Crystal record: Zr4In2AlGa (Cmmm)

Zr4In2AlGa was derived from Zr2InAl (Cmmm) by making a 1 + 1 superlattice of Al and Ga (001) planes ({100} on the underlying tetragonal axes).

We optimised the atoms and lattice with plane-wave r2SCAN in VASP, keeping the symmetry. We then ran the hybrid HSE06 (our DFT code) and PBEsol+SOC (GPAW) on the result. For comparison we relaxed it with PBEsol (VASP).

Computing times, on virtual CPUs of a shared AMD EPYC server
Method | k-points | One run
r2SCAN (VASP) | 7×7×6 | not given
PBEsol (VASP) | 7×7×6 | not given
PBEsol+SOC (GPAW) | 7×7×6 | 2.1 min on 6 CPUs
r2SCAN+rVV10 (VASP) | 7×7×6 | not given
OFR2 (VASP) | 7×7×6 | not given
HSE06 (our DFT code) | 7×7×6 | not given
One run is the wall time to compute the 8-atom cell from scratch, at fixed geometry with those k-points, plus any analysis of its bands, orbitals and charges, which differs between methods.

Optical values are for the mean permittivity over polarisations, from direct transitions, broadened by 0.1 eV or more, and lack excitons, local fields and phonons. They have a k-mesh of their own (10×10×10), which can leave them a few per cent off. Free electrons have Gaussian fillings of 0.2 eV here, and an assumed damping of 0.1 eV. In tests on known metals, the reflectance of orange or red light was typically 5 points off, but up to 30 in coloured ones such as copper and gold. In tests on known crystals, the index and extinction at 193 nm were typically 0.1 off, and at times 0.6. HSE06 tends to make a metal's bands too wide and its moments too large, so a GGA is often nearer to measurement. The density of states is a broadened average over interpolated bands, and can be 20% or more from the value at the Fermi level itself.

The crystal is orthorhombic, Cmmm (No. 65), with a = 6.161 Å, b = 8.600 Å, c = 6.198 Å. Its sites are Ga 2d (0, 0, 1/2); Al 2a (0, 0, 0); Zr 8m (1/4, 1/4, 0.251); In 2c (0, 1/2, 1/2), 2b (0, 1/2, 0).

At 0 K, PBEsol finds no imaginary vibration at the zone centre.

Property | r2SCAN | HSE06 | PBEsol | PBEsol+SOC
Formation energy (eV/atom) | −0.449 | n/a | −0.421 | n/a
Volume per atom (Å³) | 20.52 | n/a | 19.96 | n/a
Reflectance at 589 nm (%) | 47.2 | n/a | 48.0 | n/a
Refractive index at 589 nm | 3.12 | n/a | 3.14 | n/a
Extinction coefficient at 193 nm | 2.55 | n/a | 2.79 | n/a
Density of states within 0.4 eV of E_F (states/eV per atom) | 0.62 | 0.52 | 0.69 | 0.71

It has no band gap in r2SCAN, and the states at the Fermi level are mainly Zr d. It has none in HSE06 either.